Trigonal PtGeSTe from first principles

PtGeSTe was built from SnGeSTe (R3m; itself made from PbSnSeTe by substitution) by replacing Sn by Pt.

Structure relaxed by r2SCAN in the program VASP. Relaxed separately: PBEsol (VASP), the machine-learned potential PET-OMat-S and WC (GPAW).

Computing times, on virtual CPUs of a shared Intel Xeon server
Method | k-points | One run
r2SCAN (VASP) | 11×11×11 | not given
PBEsol (VASP) | 11×11×11 | not given
WC (GPAW) | 11×11×11 | 4 min on 2 CPUs
revTPSS (VASP) | 11×11×11 | not given
PET-OMat-S | n/a | under 1 s on 1 CPU
One run is the wall time to compute the 4-atom cell from scratch, at fixed geometry with those k-points, plus any analysis of its bands, orbitals and charges, which differs between methods.

A machine-learned potential finds that this structure, once disturbed, distorts and gains at least 91 meV per atom. The formation energy's elemental references include the S8 molecule. The Fermi velocity is from interpolated bands, which at times puts it 10 to 20% too low. The density of states is a broadened average over interpolated bands, and can be 20% or more from the value at the Fermi level itself.

The crystal is trigonal (R3m). Its primitive cell in extended XYZ format, in Å:
4
Lattice="-3.8894 0 0 1.9447 -3.3684 0 1.9447 1.1228 6.1495" pbc="T T T"
S 0 0 4.521
Ge 0 -2.246 5.961
Pt 1.945 -1.123 3.189
Te 0 -2.246 1.702

Formation energy (eV/atom): r2SCAN gives −0.037, PBEsol gives −0.104, PET-OMat-S gives −0.062, WC gives −0.123
Volume per atom (Å³): r2SCAN gives 20.14, PBEsol gives 19.59, PET-OMat-S gives 20.65, WC gives 19.69
Bulk modulus (GPa): PET-OMat-S gives 70
Density of states at E_F (states/eV per atom): r2SCAN gives 0.50, PBEsol gives 0.50, WC gives 0.51
Highest phonon at Γ (cm⁻¹): r2SCAN gives 221, PBEsol gives 229, PET-OMat-S gives 203
Mean Fermi velocity (10⁵ m/s): r2SCAN gives 8.5, PBEsol gives 8.4, WC gives 8.4

It has no band gap in r2SCAN.

At 0 K, r2SCAN finds no imaginary vibration at the zone centre, though PET-OMat-S finds it unstable, with imaginary vibration in a supercell of 32 atoms (down to 131i cm⁻¹).